Relaxed structures: Sr3Ti2O7

A uniaxial stress strained Sr3Ti2O7 along [110]. Positive strain is tensile. The atoms and the rest of the lattice relaxed, so that the only stress is the imposed one.

Sr3Ti2O7 (I4/mmm), -0.8% uniaxial strain along [110], relaxed in PBE (VASP):
{"group": "Fmmm", "cell": {"a": 5.524, "b": 5.578, "c": 20.55}, "sites": [["O", "4a", 0, 0, 0], ["O", "8i", 0, 0, 0.1936], ["O", "16j", 0.25, 0.25, 0.0963], ["Sr", "4b", 0, 0, 0.5], ["Sr", "8i", 0, 0, 0.3155], ["Ti", "8i", 0, 0, 0.0977]]}

Sr3Ti2O7 (I4/mmm), -1.6% uniaxial strain along [110], relaxed in PBE (VASP):
{"group": "Fmmm", "cell": {"a": 5.48, "b": 5.588, "c": 20.596}, "sites": [["O", "4a", 0, 0, 0], ["O", "8i", 0, 0, 0.1936], ["O", "16j", 0.25, 0.25, 0.0963], ["Sr", "4b", 0, 0, 0.5], ["Sr", "8i", 0, 0, 0.3154], ["Ti", "8i", 0, 0, 0.0976]]}

Sr3Ti2O7 (I4/mmm), -2.4% uniaxial strain along [110], relaxed in PBE (VASP):
{"group": "Fmmm", "cell": {"a": 5.435, "b": 5.599, "c": 20.643}, "sites": [["O", "4b", 0, 0, 0.5], ["O", "8i", 0, 0, 0.3064], ["O", "16j", 0.25, 0.25, 0.0963], ["Sr", "4a", 0, 0, 0], ["Sr", "8i", 0, 0, 0.1848], ["Ti", "8i", 0, 0, 0.4024]]}

Sr3Ti2O7 (I4/mmm), -2.4% uniaxial strain along [110], other dimensions held, relaxed in PBE (VASP):
{"group": "Fmmm", "cell": {"a": 5.435, "b": 5.569, "c": 20.504}, "sites": [["O", "4b", 0, 0, 0.5], ["O", "8i", 0, 0, 0.306], ["O", "16j", 0.25, 0.25, 0.0963], ["Sr", "4a", 0, 0, 0], ["Sr", "8i", 0, 0, 0.1849], ["Ti", "8i", 0, 0, 0.4023]]}
